Monoclinic Ta3Mo2WB6 from first principles

This crystal was derived from TaMoB2 (Amm2) by replacing 33.3% of the Mo by W in an ordered pattern.

We optimised the atoms and lattice with plane-wave r2SCAN in our DFT code, keeping the symmetry. For comparison we relaxed it with the hybrid HSE06 (our DFT code) and PBEsol (our DFT code).

Computing times, on virtual CPUs of a shared AMD EPYC server
Method | k-points | One run
r2SCAN (our DFT code) | 7×6×6 | 86 s on 1 CPU
r2SCAN (VASP) | 7×6×6 | not given
PBEsol (our DFT code) | 7×6×6 | 57 s on 1 CPU
r2SCAN+SOC (our DFT code) | 7×6×6 | 2.1 min on 2 CPUs
MS0 (VASP) | 7×6×6 | not given
HSE06 (our DFT code) | 7×6×6 | 2.1 min on 4 CPUs
PBEsol+DMFT (w2dynamics) | 8×6×6 | not given
One run is the wall time to compute the 12-atom cell from scratch, at fixed geometry with those k-points, plus any analysis of its bands, orbitals and charges, which differs between methods. DMFT's k-points and times are for primitive cells, which can have fewer atoms, and one run covers its bands and all the iterations of its loop.

HSE06 tends to make a metal's bands too wide and its moments too large, so a GGA is often nearer to measurement. The density of states is a broadened average over interpolated bands, and can be 20% or more from the value at the Fermi level itself.

Formation energy (eV/atom): r2SCAN gives −0.688, HSE06 gives −0.731, PBEsol gives −0.704
Volume per atom (Å³): r2SCAN gives 10.75, HSE06 gives 10.67, PBEsol gives 10.63
Bulk modulus (GPa): PBEsol gives 320
Density of states within 0.4 eV of E_F (states/eV per atom): r2SCAN gives 0.33, HSE06 gives 0.28, PBEsol gives 0.34
Shear modulus (GPa): PBEsol gives 209
Debye temperature from elasticity (K): PBEsol gives 607

It has no band gap in r2SCAN, and the states at the Fermi level are mainly Ta d and Mo d. It has none in HSE06 either. Dynamical mean-field theory (PBEsol+DMFT in w2dynamics; U = 3.2 eV and J = 0.53 eV on Mo d) describes the paramagnet at 600 K. Such results depend on U and J. The paramagnet is a Fermi liquid. It has a mass enhancement of 1.0 and no large unscreened d moment.

At 0 K, r2SCAN finds no imaginary vibration at the zone centre.

The crystal is monoclinic (C2). Its primitive cell in extended XYZ format, in Å:
12
Lattice="-3.1173 -3.2264 0 3.1181 -1.614 4.2758 -3.1181 1.614 4.2758" pbc="T T T"
B -3.121 -3.223 2.511
B 0 -1.613 6.778
B -3.114 -1.616 6.787
B -1.558 -3.227 3.541
B -1.559 0 3.531
B -1.558 -1.613 7.807
W -1.558 -3.227 6.063
Mo -1.562 0.002 6.068
Mo -1.556 -1.615 1.792
Ta -3.117 1.613 4.277
Ta 0 -1.613 4.275
Ta -3.118 -1.612 4.277